Relaxed structures: Ni2CoSn

In Ni2CoSn, every Sn atom was replaced by Ge or Pb. Each began in the structure of Ni2CoSn, and the atoms and the lattice relaxed within its symmetry.

Ni2CoPb (F-43m), spin-polarized, unstable to distortion according to a learned potential, relaxed in r2SCAN (VASP) (doubtful):
{"group": "F-43m", "cell": {"a": 6.047}, "sites": [["Co", "4b", 0, 0, 0.5], ["Ni", "4a", 0, 0, 0], ["Ni", "4c", 0.25, 0.25, 0.25], ["Pb", "4d", 0.25, 0.25, 0.75]]}

Ni2CoPb (F-43m), held on the lattice of Ni2CoSn, spin-polarized, relaxed in PBEsol (GPAW):
{"group": "F-43m", "cell": {"a": 5.839}, "sites": [["Co", "4b", 0, 0, 0.5], ["Ni", "4a", 0, 0, 0], ["Ni", "4c", 0.25, 0.25, 0.25], ["Pb", "4d", 0.25, 0.25, 0.75]]}

Ni2CoPb (F-43m), held on the lattice of Ni2CoSn, spin-polarized, relaxed in r2SCAN (VASP) (doubtful):
{"group": "F-43m", "cell": {"a": 5.92}, "sites": [["Co", "4b", 0, 0, 0.5], ["Ni", "4a", 0, 0, 0], ["Ni", "4c", 0.25, 0.25, 0.25], ["Pb", "4d", 0.25, 0.25, 0.75]]}
